Hexagonal Sc3IrRh2Ga3 from first principles

This crystal was modelled from Sc3RuRh2Ga3 (P-62m) by replacing Ru by Ir.

Structure relaxed by r2SCAN in our DFT code. Relaxed separately: PBEsol (our DFT code).

Computing times, on virtual CPUs of a shared AMD EPYC server
Method | k-points | One run
r2SCAN (our DFT code) | 5×5×10 | 56 s on 1 CPU
PBEsol (our DFT code) | 5×5×10 | 31 s on 1 CPU
v2-sregTM (VASP) | 5×5×10 | not given
MS2 (GPAW) | 5×5×10 | not given
HSE06 (our DFT code) | 5×5×10 | 61 s on 6 CPUs
PBEsol+DMFT (w2dynamics) | 12×6×6 | not given
One run is the wall time to compute the 9-atom cell from scratch, at fixed geometry with those k-points, plus any analysis of its bands, orbitals and charges, which differs between methods. DMFT's k-points and times are for primitive cells, which can have fewer atoms, and one run covers its bands and all the iterations of its loop.

The resistivity is only the part that phonons cause in a perfect, ordered crystal, by the Boltzmann equation with harmonic phonons and no thermal expansion. In tests, half of 74 compounds measured 1.1 to 2 times r2SCAN's value, or 1.2 to 2.1 times PBEsol's, in part from their defects. A quarter measured more, carbides often several times as much, and a few about a third less than was computed. Spin-orbit coupling is left out, and can matter with Ir: in tests with Ta, W, Re, Ir and Pt, leaving it out put the resistivity 4 to 36% low. The mean over directions is the inverse of the mean conductivity, and is near a polycrystal's value.

The crystal is hexagonal (P-62m). Its primitive cell in JSON:
{"lattice_angstrom": [[7.3271, 0.0, 0.0], [-3.6636, 6.3455, 0.0], [0.0, 0.0, 3.1945]], "species": ["Sc", "Sc", "Sc", "Ga", "Ga", "Ga", "Ir", "Rh", "Rh"], "fractional": [[0.0, 0.6098, 0.0], [0.6098, 0.0, 0.0], [0.3902, 0.3902, 0.0], [0.0, 0.2796, 0.5], [0.2796, 0.0, 0.5], [0.7204, 0.7204, 0.5], [0.0, 0.0, 0.0], [0.6667, 0.3333, 0.5], [0.3333, 0.6667, 0.5]]}

Property | Method and value
Formation energy (eV/atom) | r2SCAN gives −0.908, PBEsol gives −0.850
Volume per atom (Å³) | r2SCAN gives 16.50, PBEsol gives 16.16
Resistivity from phonons at 300 K (mean over directions), in μΩ cm | r2SCAN gives 37.3, PBEsol gives 37.9
Bulk modulus (GPa) | PBEsol gives 139

It has no band gap in r2SCAN. It has none in HSE06 either. Dynamical mean-field theory (PBEsol+DMFT in w2dynamics; U = 4.5 eV and J = 0.67 eV on Rh d) describes the paramagnet at 600 K. Such results depend on U and J. The paramagnet is a Fermi liquid. It has a mass enhancement of 1.0 and no large unscreened d moment.

At 0 K, r2SCAN finds no imaginary vibration in a supercell of 144 atoms.